Relaxed structures: Mg2Zn3O5

In Mg2Zn3O5, a fraction x of the Zn atoms was replaced by Cd. Every composition used one cell of 10 atoms with 3 of these sites, and the atoms and the lattice relaxed.

Mg2Zn2CdO5 (Cm), relaxed in PBEsol (VASP):
{"group": "Cm", "cell": {"a": 10.917, "b": 3.293, "c": 8.106, "beta": 120.02}, "sites": [["Cd", "2a", 0.0016, 0, 0.0038], ["Mg", "2a", 0.1038, 0.5, 0.4134], ["Mg", "2a", 0.192, 0, 0.795], ["O", "2a", 0.0089, 0, 0.2776], ["O", "2a", 0.0963, 0.5, 0.6534], ["O", "2a", 0.2195, 0, 0.055], ["O", "2a", 0.2955, 0.5, 0.4422], ["O", "2a", 0.3792, 0, 0.8168], ["Zn", "2a", 0.3074, 0.5, 0.2068], ["Zn", "2a", 0.3958, 0, 0.586]]}

Mg2Cd3O5 (Cm), relaxed in PBEsol (VASP):
{"group": "Cm", "cell": {"a": 11.47, "b": 3.409, "c": 8.443, "beta": 119.65}, "sites": [["Cd", "2a", 0.0942, 0.5, 0.3957], ["Cd", "2a", 0.1984, 0, 0.8061], ["Cd", "2a", 0.4993, 0.5, 0.9879], ["Mg", "2a", 0.305, 0.5, 0.2135], ["Mg", "2a", 0.3962, 0, 0.5898], ["O", "2a", 0.116, 0.5, 0.152], ["O", "2a", 0.2146, 0, 0.559], ["O", "2a", 0.306, 0.5, 0.9813], ["O", "2a", 0.3879, 0, 0.3487], ["O", "2a", 0.4822, 0.5, 0.7159]]}
